Relaxed structures: YAl3N4

Films of YAl3N4 with (11-20) faces were cut to different thicknesses. Each has the bulk's composition, and bare surfaces. Indices refer to the conventional cell of the ordered crystal (P3m1). The in-plane lattice was held at the bulk's, and all atoms relaxed.

The (11-20) surface of YAl3N4 (P3m1), 4.9 Å film, relaxed in PBE (GPAW):
24
Lattice="10.6694 0 0 0 5.6769 0 0 0 16.272" pbc="T T F"
Y 5.486 1.035 6.167
N 6.265 4.689 6.274
N 3.336 0.801 6.631
N 8.7 0.927 6.602
N 0.587 4.77 6.598
Al 8.011 4.895 6.724
Al 10.504 0.75 6.779
Al 2.395 4.919 6.788
Al 2.627 1.806 8.136
N 6.142 1.834 8.136
N 0.602 1.879 8.136
Al 8.058 1.906 8.136
Al 0.014 3.75 8.136
N 3.016 3.698 8.136
N 8.696 3.765 8.136
Y 5.324 3.914 8.136
Al 10.504 0.75 9.493
Al 2.395 4.919 9.484
Al 8.011 4.895 9.548
N 3.336 0.801 9.641
N 8.7 0.927 9.67
N 0.587 4.77 9.674
N 6.265 4.689 9.998
Y 5.486 1.035 10.105

The (11-20) surface of YAl3N4 (P3m1), 6.5 Å film, relaxed in PBE (GPAW):
32
Lattice="10.6694 0 0 0 5.6769 0 0 0 17.908" pbc="T T F"
Y 5.509 1.03 6.092
N 6.286 4.706 6.2
N 8.706 0.915 6.635
N 3.402 0.77 6.746
N 0.609 4.8 6.669
Al 8 4.904 6.774
Al 10.487 0.744 6.87
Al 2.401 4.926 6.921
N 6.189 1.867 8.01
Y 5.323 3.889 8.014
Al 2.542 1.828 8.083
N 0.572 1.892 8.133
Al 8.078 1.925 8.095
N 8.691 3.786 8.146
Al 10.658 3.752 8.102
N 3.024 3.681 8.155
N 3.024 0.842 9.753
N 8.691 0.948 9.762
Al 10.658 0.913 9.806
N 0.572 4.731 9.775
Al 2.542 4.666 9.825
Al 8.078 4.763 9.813
Y 5.323 1.05 9.894
N 6.189 4.705 9.898
Al 2.401 2.088 10.987
Al 10.487 3.583 11.038
Al 8 2.065 11.134
N 0.609 1.962 11.239
N 3.402 3.608 11.162
N 8.706 3.753 11.273
N 6.286 1.868 11.708
Y 5.509 3.869 11.816

The (11-20) surface of YAl3N4 (P3m1), 8.2 Å film, relaxed in PBE (GPAW):
40
Lattice="10.6694 0 0 0 5.6769 0 0 0 19.5441" pbc="T T F"
Y 5.514 1.028 6.032
N 6.328 4.719 6.115
N 8.735 0.921 6.644
N 0.628 4.8 6.701
N 3.429 0.772 6.788
Al 8.023 4.915 6.755
Al 10.51 0.749 6.889
Al 2.416 4.933 6.951
N 6.2 1.869 7.931
Y 5.346 3.881 7.901
Al 8.085 1.916 8.119
N 8.681 3.785 8.148
Al 10.635 3.762 8.146
Al 2.534 1.826 8.156
N 0.571 1.908 8.167
N 3.045 3.681 8.201
N 2.971 0.856 9.772
Al 10.64 0.935 9.772
Y 5.315 1.011 9.772
N 8.669 0.982 9.772
N 0.486 4.706 9.772
Al 2.435 4.662 9.772
N 6.207 4.699 9.772
Al 8.108 4.755 9.772
N 3.045 3.681 11.343
Al 2.534 1.826 11.388
N 0.571 1.908 11.377
Al 8.085 1.916 11.426
N 8.681 3.785 11.397
Al 10.635 3.762 11.398
N 6.2 1.869 11.614
Y 5.346 3.881 11.643
Al 2.416 4.933 12.594
Al 10.51 0.749 12.655
N 3.429 0.772 12.756
N 0.628 4.8 12.843
Al 8.023 4.915 12.789
N 8.735 0.921 12.9
N 6.328 4.719 13.429
Y 5.514 1.028 13.512
